Crystal record: Hf4ZrTiS2Se10 (P1)

Hf4ZrTiS2Se10 was modelled from Hf2TiSSe5 (Cm; itself made from HfSe2 by substitution) by replacing 50% of the Ti by Zr in an ordered pattern.

The geometry is from HSE06+D3 (VASP, 450 eV cutoff). Single-point runs followed with MS-B86bl (VASP). Values from r2SCAN+D3(BJ) (VASP) follow a separate relaxation.

Computing times, on virtual CPUs of a shared Intel Xeon server
Method | k-points | One run
HSE06+D3 (VASP) | 2×2×2 | 14 min on 16 CPUs
r2SCAN+D3(BJ) (VASP) | 5×5×4 | 6.3 min on 16 CPUs
MS-B86bl (VASP) | 5×5×4 | 7.5 min on 16 CPUs
One run is the wall time to compute the 18-atom cell from scratch, at fixed geometry with those k-points, plus any analysis of its bands, orbitals and charges, which differs between methods. Semilocal runs correct the energies, forces and stresses of HSE06+D3 (VASP) for a coarse k-mesh, and a single run's time leaves them out.

The formation energy's elemental references include the S8 molecule. HSE06+D3 (VASP): In tests on layered crystals, this functional mostly had a layer's own lattice within 1%, but put the layers 2 to 3% too far apart. MS-B86bl is a meta-GGA “made simple”, meant for molecules on metals. MS-B86bl typically makes a semiconductor's gap 0.8 eV too narrow. The HSE06+D3 k-mesh is coarse, which can put its gap about 0.1 eV off.

The crystal is triclinic (P1). Its primitive cell in POSCAR format:
Hf4ZrTiS2Se10
1.0
-7.0211 1.8433 -0.0028
0.003 7.3843 -0.0014
2.6882 3.6947 -8.5445
S Zr Ti Se Hf
2 1 1 10 4
Direct
0.2608 0.6663 0.0367
0.2594 0.168 0.0352
0.6701 0.4996 0.6656
0.6689 0.9995 0.6664
0.7225 0.3326 0.9728
0.718 0.8397 0.9613
0.0569 0.8317 0.3073
0.0549 0.3337 0.3053
0.6117 0.6694 0.3557
0.6166 0.1619 0.3683
0.3972 0.3215 0.639
0.3972 0.8411 0.6382
0.9445 0.1571 0.6944
0.9443 0.6771 0.6937
0.0035 0.9982 0.9997
0.0037 0.5006 0.999
0.3346 0.4996 0.331
0.335 0.0024 0.3303

Method | Band gap (eV) | Formation energy (eV/atom) | Volume per atom (Å³) | Harmonic-mean hole mass (m_e)
HSE06+D3 | 0.91 | n/a | 24.61 | n/a
r2SCAN+D3(BJ) | 0.49 | −1.570 | 24.19 | 0.26
MS-B86bl | 0.40 | n/a | n/a | n/a

In HSE06+D3 the gap is indirect; the valence edge is mainly Se p; the conduction edge is mainly Ti d and Hf d. Rev-vdW-DF2 in the program VASP disagrees on the band gap, giving 0.10 eV. Local-orbital LDA in the program SIESTA disagrees on the band gap, giving 0.15 eV.